Relaxed structures: AgInTe2

In AgInTe2 at 1 GPa, every In atom was replaced by Al, Sc, Ga or Y. Each began in the structure of AgInTe2, and the atoms and the lattice relaxed at 1 GPa within its symmetry.

AgAlTe2 (P-4m2), at 1 GPa, relaxed in PBE (VASP):
{"group": "P-4m2", "cell": {"a": 4.335, "c": 6.545}, "sites": [["Ag", "1a", 0, 0, 0], ["Al", "1c", 0.5, 0.5, 0.5], ["Te", "2g", 0, 0.5, 0.2635]]}

AgScTe2 (P-4m2), at 1 GPa, relaxed in PBE (VASP):
{"group": "P-4m2", "cell": {"a": 4.601, "c": 6.365}, "sites": [["Ag", "1a", 0, 0, 0], ["Sc", "1c", 0.5, 0.5, 0.5], ["Te", "2g", 0, 0.5, 0.2507]]}

AgGaTe2 (P-4m2), at 1 GPa, relaxed in PBE (VASP):
{"group": "P-4m2", "cell": {"a": 4.368, "c": 6.495}, "sites": [["Ag", "1a", 0, 0, 0], ["Ga", "1c", 0.5, 0.5, 0.5], ["Te", "2g", 0, 0.5, 0.2592]]}

AgYTe2 (P-4m2), at 1 GPa, relaxed in PBE (VASP):
{"group": "P-4m2", "cell": {"a": 4.768, "c": 6.446}, "sites": [["Ag", "1a", 0, 0, 0], ["Te", "2g", 0, 0.5, 0.2331], ["Y", "1c", 0.5, 0.5, 0.5]]}
